Zr3In2Si (P4/mmm)

This crystal was derived from Zr3In2Al (P4/mmm) by replacing Al by Si.

Method
We optimised the atoms and lattice with plane-wave r2SCAN in our DFT code, keeping the symmetry. For comparison we relaxed it with the hybrid HSE06 (our DFT code).

Computing times, on virtual CPUs of a shared Intel Xeon server
Method | k-points | One run
r2SCAN (our DFT code) | 13×13×3 | 85 s on 1 CPU
r2SCAN+SOC (our DFT code) | 13×13×3 | 2 min on 1 CPU
HSE06 (our DFT code) | 11×11×3 | 75 s on 6 CPUs
HSEsol (our DFT code) | 11×11×3 | 89 s on 4 CPUs
One run is the wall time to compute the 6-atom cell from scratch, at fixed geometry with those k-points, plus any analysis of its bands, orbitals and charges, which differs between methods.

The plasma energy is the unscreened one, from the bands' slopes on the Fermi surface, which was sampled on a fine grid of its own, and not on the k-mesh. It is not the plasmon's energy, which is shifted by transitions between bands. Among metals that have been measured, Drude fits to optical data mostly come within 10% of such values for simple and noble metals. They are up to about 40% lower for transition metals and their compounds, and lower still for strongly correlated ones. The mean over directions is a root mean square, and can be far from the value in any one direction: here the values in the basal plane and along c differ by a factor of up to 2.7. The product ρλ of resistivity and mean free path follows from the Fermi surface alone, which was sampled on a fine grid of its own, and not on the k-mesh. It assumes one mean free path λ for all electrons, and gives neither ρ nor λ by itself. The smaller it is, the less resistivity a thin film's or wire's surfaces add. As a guide to real films it is rough: among metals that have been measured, fits to resistivity against thickness match it for some, and are larger for most, at times tenfold. The mean over directions is a harmonic one, and can be far from the value in any one direction: here the values in the basal plane and along c differ by a factor of up to 5.6. HSE06 tends to make a metal's bands too wide and its moments too large, so a GGA is often nearer to measurement.

Properties
Property | Method and value
Formation energy (eV/atom) | r2SCAN gives −0.470, HSE06 gives −0.466
Volume per atom (Å³) | r2SCAN gives 20.52, HSE06 gives 20.39
Drude plasma energy (mean over directions), in eV | r2SCAN gives 4.25
Resistivity times mean free path, ρλ (mean over directions), in 10⁻¹⁶ Ω m² | r2SCAN gives 15.9

It has no band gap in r2SCAN, and the states at the Fermi level are mainly Zr d. It has none in HSE06 or HSEsol either.

Stability
At 0 K, PBEsol in our DFT code finds an imaginary vibration in a supercell of 192 atoms, which may only come from too few k-points, though PBEsol in the program VASP finds no imaginary vibration at the zone centre.

Structure
Tetragonal, P4/mmm (No. 123), with a = 3.091 Å, c = 12.887 Å
Si 1d (1/2, 1/2, 1/2)
Zr 1a (0, 0, 0), 2g (0, 0, 0.3573)
In 2h (1/2, 1/2, 0.1772)